Relaxed structures: CoCrFeO4

One point defect at a time was put into CoCrFeO4: O vacancy (next to 1 Co, 2 Cr and 1 Fe); Cr vacancy; H interstitial. The perfect cell has 28 atoms. Its lattice was held, and the atoms relaxed.

CoCrFeO4 (Imma), spin-polarized, not the ground state, relaxed in r2SCAN:
{"group": "Imma", "cell": {"a": 5.868, "b": 5.922, "c": 8.425}, "sites": [["Co", "4d", 0.25, 0.25, 0.75], ["Cr", "4a", 0, 0, 0], ["Fe", "4e", 0, 0.25, 0.3706], ["O", "8h", 0, 0.0086, 0.763], ["O", "8i", 0.2307, 0.25, 0]]}

CoCrFeO4 (Imma), spin-polarized, not the ground state, relaxed in PBEsol (doubtful):
{"group": "Imma", "cell": {"a": 5.73, "b": 5.833, "c": 8.131}, "sites": [["Co", "4d", 0.25, 0.25, 0.75], ["Cr", "4a", 0, 0, 0], ["Fe", "4e", 0, 0.25, 0.3686], ["O", "8h", 0, 0.0267, 0.7571], ["O", "8i", 0.2315, 0.25, 0.9877]]}

A neutral O vacancy (next to 1 Co, 2 Cr and 1 Fe) in CoCrFeO4 (Imma), 28-atom cell, spin-polarized, not the ground state, relaxed in r2SCAN:
27
Lattice="-5.8678 0 0 0 -5.9223 0 0 0 8.4248" pbc="T T T"
Cr -5.866 -5.91 0.017
Cr -5.866 -2.974 0.017
O -4.514 -1.481 -0.001
O -1.367 -1.481 0.002
O -1.327 -4.442 0.057
Fe -2.938 -1.481 1.082
O -5.835 -5.861 2.002
Co -4.372 -4.442 2.008
O -5.835 -3.022 2.002
Co -1.455 -4.442 2.134
O -2.947 -5.864 2.204
O -2.947 -3.019 2.204
Fe -0.011 -1.481 3.117
O -4.303 -4.442 4.194
O -1.593 -4.442 4.196
Cr -2.96 -2.961 4.208
O -4.306 -1.481 4.21
O -1.592 -1.481 4.203
Cr -2.96 0 4.208
Fe -5.867 -4.442 5.295
O -2.955 -2.899 6.198
O -2.955 -0.062 6.198
Co -4.419 -1.481 6.324
Co -1.476 -1.481 6.323
O -0.007 -2.929 6.442
O -0.007 -0.033 6.442
Fe -2.827 -4.442 7.284

A neutral O vacancy (next to 1 Co, 2 Cr and 1 Fe) in CoCrFeO4 (Imma), 28-atom cell, spin-polarized, not the ground state, relaxed in PBEsol (doubtful):
27
Lattice="-5.7302 0 0 0 -5.8333 0 0 0 8.1309" pbc="T T T"
Cr -5.707 -5.801 0.005
Cr -5.707 -2.949 0.005
O -1.324 -4.375 0.104
Fe -2.855 -1.458 1.051
O -5.701 -5.665 1.939
Co -4.306 -4.375 1.914
O -5.701 -3.085 1.939
Co -1.423 -4.375 2.03
O -2.869 -5.674 2.079
O -2.869 -3.076 2.079
Fe -5.713 -1.458 2.993
O -4.189 -4.375 3.992
O -1.535 -4.375 3.966
Cr -2.869 -5.825 4.07
Cr -2.869 -2.925 4.07
O -4.195 -1.458 4.171
O -1.539 -1.458 4.166
Fe -5.71 -4.375 5.149
O -2.888 -2.781 6.069
Co -4.301 -1.458 6.104
Co -1.437 -1.458 6.108
O -2.888 -0.136 6.069
O -0.006 -2.75 6.161
O -0.006 -0.167 6.161
Fe -2.976 -4.375 7.145
O -4.398 -1.458 8.032
O -1.298 -1.458 8.032

A neutral Cr vacancy in CoCrFeO4 (Imma), 28-atom cell, spin-polarized, not the ground state, relaxed in r2SCAN:
{"group": "P2/m", "cell": {"a": 5.922, "b": 5.868, "c": 8.425, "beta": 90.0}, "sites": [["Co", "4o", 0.2347, 0.2394, 0.7611], ["Cr", "1d", 0.5, 0, 0], ["Cr", "1f", 0, 0.5, 0.5], ["Cr", "1h", 0.5, 0.5, 0.5], ["Fe", "2m", 0.2549, 0, 0.3781], ["Fe", "2n", 0.2651, 0.5, 0.1252], ["O", "2m", 0.0178, 0, 0.7312], ["O", "2m", 0.4937, 0, 0.7649], ["O", "2n", 0.0015, 0.5, 0.2603], ["O", "2n", 0.4737, 0.5, 0.7355], ["O", "4o", 0.2525, 0.2712, 0.5052], ["O", "4o", 0.2782, 0.24, 0.9944]]}

A neutral Cr vacancy in CoCrFeO4 (Imma), 28-atom cell, spin-polarized, not the ground state, relaxed in PBEsol (doubtful):
{"group": "P2/m", "cell": {"a": 5.833, "b": 5.73, "c": 8.131, "beta": 90.0}, "sites": [["Co", "4o", 0.2507, 0.2469, 0.7526], ["Cr", "1d", 0.5, 0, 0], ["Cr", "1f", 0, 0.5, 0.5], ["Cr", "1h", 0.5, 0.5, 0.5], ["Fe", "2m", 0.2349, 0, 0.3689], ["Fe", "2n", 0.2514, 0.5, 0.115], ["O", "2m", 0.0418, 0, 0.7394], ["O", "2m", 0.48, 0, 0.7574], ["O", "2n", 0.0278, 0.5, 0.7454], ["O", "2n", 0.4762, 0.5, 0.7425], ["O", "4o", 0.2507, 0.2697, 0.5125], ["O", "4o", 0.2712, 0.24, 0.9818]]}

A neutral H interstitial in CoCrFeO4 (Imma), 28-atom cell, spin-polarized, not the ground state, relaxed in r2SCAN:
29
Lattice="-5.8678 0 0 0 -5.9223 0 0 0 8.4248" pbc="T T T"
O -4.534 -4.451 0.021
O -1.361 -4.451 0.021
Cr -0.014 -2.966 0.007
Fe -2.947 -0.712 0.517
H -2.947 -2.315 1.85
O -0.014 -5.902 1.979
O -0.014 -3.019 1.993
Co -4.461 -4.493 2.142
Co -1.434 -4.493 2.142
O -2.947 -5.889 2.241
O -2.947 -3.169 2.309
Fe -0.014 -1.512 3.111
O -4.298 -4.493 4.235
O -1.597 -4.493 4.235
O -4.299 -1.535 4.203
O -1.596 -1.535 4.203
Cr -2.947 -0.05 4.205
Cr -2.947 -3.015 4.284
Fe -0.014 -4.465 5.305
O -2.947 -2.94 6.232
O -2.947 -0.105 6.215
Co -4.434 -1.516 6.276
Co -1.46 -1.516 6.276
O -0.014 -2.938 6.426
O -0.014 -0.058 6.406
Fe -2.947 -4.485 7.356
O -4.569 -1.472 8.364
O -1.326 -1.472 8.364
Cr -0.014 -0.004 8.385

A neutral H interstitial in CoCrFeO4 (Imma), 28-atom cell, spin-polarized, not the ground state, relaxed in PBEsol (doubtful):
29
Lattice="-5.7302 0 0 0 -5.8333 0 0 0 8.1309" pbc="T T T"
Cr -0.013 -2.941 0.013
O -4.431 -4.384 0.118
O -1.326 -4.384 0.118
Fe -2.878 -0.642 0.473
H -2.878 -2.375 1.537
O -0.013 -5.703 1.976
O -0.013 -3.083 1.988
O -2.878 -5.656 2.134
Co -4.344 -4.406 2.068
Co -1.412 -4.406 2.068
O -2.878 -3.158 2.159
Fe -0.013 -1.48 3.005
O -4.205 -4.409 3.996
O -1.551 -4.409 3.996
Cr -2.878 -2.951 4.132
Cr -2.878 -0.038 4.077
O -4.201 -1.498 4.165
O -1.555 -1.498 4.165
Fe -0.013 -4.408 5.154
O -2.878 -0.208 6.03
O -2.878 -2.799 6.068
Co -4.321 -1.505 6.086
Co -1.435 -1.505 6.086
O -0.013 -0.192 6.149
O -0.013 -2.798 6.164
Fe -2.878 -4.458 7.089
O -4.445 -1.483 8.005
O -1.312 -1.483 8.005
Cr -0.013 -0.012 8.115
